Relaxed structures: SnO

Sheets with different numbers of (010) layers were taken from layered SnO, stacked as in the bulk. Each sheet stands free in vacuum, and its atoms and in-plane lattice relaxed.

A sheet of SnO (Pmn21), 1 layer, relaxed in r2SCAN+rVV10 (VASP):
4
Lattice="3.3383 0 0 0 3.9029 0 0 0 15.6903" pbc="T T F"
Sn 0 2.037 6.514
O 1.669 0.891 7.216
O 0 2.842 8.474
Sn 1.669 0.085 9.177

A sheet of SnO (Pmn21), 2 layers, relaxed in r2SCAN+rVV10 (VASP):
8
Lattice="3.327 0 0 0 3.9141 0 0 0 21.5528" pbc="T T F"
Sn 0 2.043 6.526
O 1.663 0.893 7.227
O 0 2.851 8.487
Sn 1.663 0.083 9.191
Sn 0 2.04 12.362
O 1.663 0.894 13.065
O 0 2.85 14.325
Sn 1.663 0.086 15.027

A sheet of SnO (Pmn21), 3 layers, relaxed in r2SCAN+rVV10 (VASP):
12
Lattice="3.3229 0 0 0 3.9197 0 0 0 27.4152" pbc="T T F"
Sn 0 2.046 6.547
O 1.661 0.894 7.248
O 0 2.855 8.508
Sn 1.661 0.083 9.212
Sn 0 2.044 12.374
O 1.661 0.896 13.076
O 0 2.856 14.339
Sn 1.661 0.084 15.041
Sn 0 2.043 18.203
O 1.661 0.895 18.907
O 0 2.854 20.167
Sn 1.661 0.086 20.869

A sheet of SnO (Pmn21), 3 layers, relaxed in LDA (CP2K):
12
Lattice="3.3073 0 0 0 3.7529 0 0 0 27.4152" pbc="T T F"
Sn 0 1.994 6.678
O 1.654 0.819 7.343
O 0 2.697 8.668
Sn 1.654 0.112 9.337
Sn 0 1.993 12.376
O 1.654 0.828 13.047
O 0 2.704 14.369
Sn 1.654 0.116 15.04
Sn 0 1.989 18.078
O 1.654 0.821 18.747
O 0 2.696 20.073
Sn 1.654 0.118 20.737
